Relaxed structures: GaAl3P3Sb

Hydrostatic pressure was applied to GaAl3P3Sb. The atoms and the lattice relaxed at each pressure.

GaAl3P3Sb (Cm), relaxed in optB88-vdW (VASP):
{"group": "Cm", "cell": {"a": 14.907, "b": 4.007, "c": 6.933, "beta": 117.59}, "sites": [["Al", "2a", 0.0125, 0.5, 0.8433], ["Al", "2a", 0.2379, 0.5, 0.385], ["Al", "2a", 0.2497, 0, 0.9336], ["Ga", "2a", 0.4983, 0.5, 0.3359], ["P", "2a", 0.0573, 0.5, 0.2247], ["P", "2a", 0.0682, 0, 0.7369], ["P", "2a", 0.3116, 0.5, 0.1466], ["Sb", "2a", 0.3145, 0, 0.6441]]}

GaAl3P3Sb (Cm), at 1 GPa, relaxed in HSE06 (our DFT code):
{"group": "Cm", "cell": {"a": 14.74, "b": 3.967, "c": 6.863, "beta": 117.65}, "sites": [["Al", "2a", 0.0126, 0.5, 0.8438], ["Al", "2a", 0.238, 0.5, 0.385], ["Al", "2a", 0.2496, 0, 0.9334], ["Ga", "2a", 0.4986, 0.5, 0.3363], ["P", "2a", 0.0568, 0.5, 0.2254], ["P", "2a", 0.0677, 0, 0.7353], ["P", "2a", 0.3123, 0.5, 0.1469], ["Sb", "2a", 0.3144, 0, 0.644]]}

GaAl3P3Sb (Cm), at 1 GPa, relaxed in PBEsol (our DFT code):
{"group": "Cm", "cell": {"a": 14.703, "b": 3.958, "c": 6.84, "beta": 117.63}, "sites": [["Al", "2a", 0.0131, 0.5, 0.8444], ["Al", "2a", 0.237, 0.5, 0.3835], ["Al", "2a", 0.2503, 0, 0.9337], ["Ga", "2a", 0.4982, 0.5, 0.3369], ["P", "2a", 0.0557, 0.5, 0.2259], ["P", "2a", 0.0681, 0, 0.7351], ["P", "2a", 0.3127, 0.5, 0.1473], ["Sb", "2a", 0.3148, 0, 0.6432]]}

GaAl3P3Sb (Cm), at 1 GPa, relaxed in r2SCAN (our DFT code):
{"group": "Cm", "cell": {"a": 14.75, "b": 3.966, "c": 6.862, "beta": 117.62}, "sites": [["Al", "2a", 0.0124, 0.5, 0.8436], ["Al", "2a", 0.2379, 0.5, 0.3848], ["Al", "2a", 0.2497, 0, 0.9335], ["Ga", "2a", 0.4985, 0.5, 0.3362], ["P", "2a", 0.0567, 0.5, 0.2256], ["P", "2a", 0.0678, 0, 0.7351], ["P", "2a", 0.3125, 0.5, 0.1472], ["Sb", "2a", 0.3144, 0, 0.644]]}

GaAl3P3Sb (Cm), at 1 GPa, relaxed in LDA (CP2K):
{"group": "Cm", "cell": {"a": 14.6, "b": 3.928, "c": 6.786, "beta": 117.61}, "sites": [["Al", "2a", 0.0123, 0.5, 0.8436], ["Al", "2a", 0.2378, 0.5, 0.3848], ["Al", "2a", 0.2501, 0, 0.9332], ["Ga", "2a", 0.4983, 0.5, 0.3367], ["P", "2a", 0.0564, 0.5, 0.226], ["P", "2a", 0.068, 0, 0.7355], ["P", "2a", 0.3126, 0.5, 0.1472], ["Sb", "2a", 0.3144, 0, 0.6431]]}

GaAl3P3Sb (Cm), at 2 GPa, relaxed in HSE06 (our DFT code):
{"group": "Cm", "cell": {"a": 14.682, "b": 3.951, "c": 6.834, "beta": 117.64}, "sites": [["Al", "2a", 0.0127, 0.5, 0.8439], ["Al", "2a", 0.2377, 0.5, 0.3845], ["Al", "2a", 0.2498, 0, 0.9335], ["Ga", "2a", 0.4985, 0.5, 0.3365], ["P", "2a", 0.0565, 0.5, 0.2255], ["P", "2a", 0.0678, 0, 0.7352], ["P", "2a", 0.3124, 0.5, 0.147], ["Sb", "2a", 0.3145, 0, 0.6439]]}

GaAl3P3Sb (Cm), at 2 GPa, relaxed in PBEsol (our DFT code):
{"group": "Cm", "cell": {"a": 14.643, "b": 3.942, "c": 6.809, "beta": 117.62}, "sites": [["Al", "2a", 0.0134, 0.5, 0.8447], ["Al", "2a", 0.2366, 0.5, 0.383], ["Al", "2a", 0.2504, 0, 0.9337], ["Ga", "2a", 0.4981, 0.5, 0.3372], ["P", "2a", 0.0553, 0.5, 0.2261], ["P", "2a", 0.0683, 0, 0.7351], ["P", "2a", 0.3128, 0.5, 0.1473], ["Sb", "2a", 0.315, 0, 0.6429]]}

GaAl3P3Sb (Cm), at 2 GPa, relaxed in r2SCAN (our DFT code):
{"group": "Cm", "cell": {"a": 14.692, "b": 3.95, "c": 6.833, "beta": 117.61}, "sites": [["Al", "2a", 0.0126, 0.5, 0.8437], ["Al", "2a", 0.2376, 0.5, 0.3844], ["Al", "2a", 0.2498, 0, 0.9336], ["Ga", "2a", 0.4984, 0.5, 0.3364], ["P", "2a", 0.0565, 0.5, 0.2257], ["P", "2a", 0.0679, 0, 0.7351], ["P", "2a", 0.3126, 0.5, 0.1473], ["Sb", "2a", 0.3146, 0, 0.6439]]}

GaAl3P3Sb (Cm), at 2 GPa, relaxed in LDA (CP2K):
{"group": "Cm", "cell": {"a": 14.543, "b": 3.912, "c": 6.758, "beta": 117.6}, "sites": [["Al", "2a", 0.0125, 0.5, 0.8438], ["Al", "2a", 0.2374, 0.5, 0.3843], ["Al", "2a", 0.2502, 0, 0.9332], ["Ga", "2a", 0.4982, 0.5, 0.337], ["P", "2a", 0.0562, 0.5, 0.2261], ["P", "2a", 0.0681, 0, 0.7355], ["P", "2a", 0.3127, 0.5, 0.1472], ["Sb", "2a", 0.3146, 0, 0.6429]]}

GaAl3P3Sb (Cm), at 4 GPa, relaxed in HSE06 (our DFT code):
{"group": "Cm", "cell": {"a": 14.576, "b": 3.922, "c": 6.78, "beta": 117.62}, "sites": [["Al", "2a", 0.0131, 0.5, 0.8443], ["Al", "2a", 0.2371, 0.5, 0.3837], ["Al", "2a", 0.25, 0, 0.9336], ["Ga", "2a", 0.4983, 0.5, 0.3369], ["P", "2a", 0.056, 0.5, 0.2256], ["P", "2a", 0.068, 0, 0.7352], ["P", "2a", 0.3126, 0.5, 0.147], ["Sb", "2a", 0.3149, 0, 0.6436]]}

GaAl3P3Sb (Cm), at 4 GPa, relaxed in PBEsol (our DFT code):
{"group": "Cm", "cell": {"a": 14.532, "b": 3.912, "c": 6.753, "beta": 117.58}, "sites": [["Al", "2a", 0.0139, 0.5, 0.8453], ["Al", "2a", 0.2359, 0.5, 0.3819], ["Al", "2a", 0.2508, 0, 0.9336], ["Ga", "2a", 0.4978, 0.5, 0.3379], ["P", "2a", 0.0547, 0.5, 0.2264], ["P", "2a", 0.0686, 0, 0.7354], ["P", "2a", 0.3129, 0.5, 0.1472], ["Sb", "2a", 0.3154, 0, 0.6423]]}

GaAl3P3Sb (Cm), at 4 GPa, relaxed in r2SCAN (our DFT code):
{"group": "Cm", "cell": {"a": 14.585, "b": 3.921, "c": 6.779, "beta": 117.58}, "sites": [["Al", "2a", 0.0129, 0.5, 0.8441], ["Al", "2a", 0.237, 0.5, 0.3835], ["Al", "2a", 0.25, 0, 0.9336], ["Ga", "2a", 0.4982, 0.5, 0.3368], ["P", "2a", 0.056, 0.5, 0.2259], ["P", "2a", 0.0681, 0, 0.7351], ["P", "2a", 0.3128, 0.5, 0.1473], ["Sb", "2a", 0.3149, 0, 0.6436]]}

GaAl3P3Sb (Cm), at 4 GPa, relaxed in optB88-vdW (VASP):
{"group": "Cm", "cell": {"a": 14.658, "b": 3.938, "c": 6.807, "beta": 117.54}, "sites": [["Al", "2a", 0.0132, 0.5, 0.8439], ["Al", "2a", 0.2365, 0.5, 0.3831], ["Al", "2a", 0.2503, 0, 0.934], ["Ga", "2a", 0.4979, 0.5, 0.337], ["P", "2a", 0.056, 0.5, 0.225], ["P", "2a", 0.0688, 0, 0.7367], ["P", "2a", 0.3121, 0.5, 0.1469], ["Sb", "2a", 0.3152, 0, 0.6434]]}

GaAl3P3Sb (Cm), at 4 GPa, relaxed in LDA (CP2K):
{"group": "Cm", "cell": {"a": 14.437, "b": 3.883, "c": 6.703, "beta": 117.57}, "sites": [["Al", "2a", 0.0129, 0.5, 0.8443], ["Al", "2a", 0.2368, 0.5, 0.3834], ["Al", "2a", 0.2505, 0, 0.9331], ["Ga", "2a", 0.498, 0.5, 0.3375], ["P", "2a", 0.0556, 0.5, 0.2264], ["P", "2a", 0.0684, 0, 0.7357], ["P", "2a", 0.3128, 0.5, 0.1471], ["Sb", "2a", 0.3149, 0, 0.6425]]}
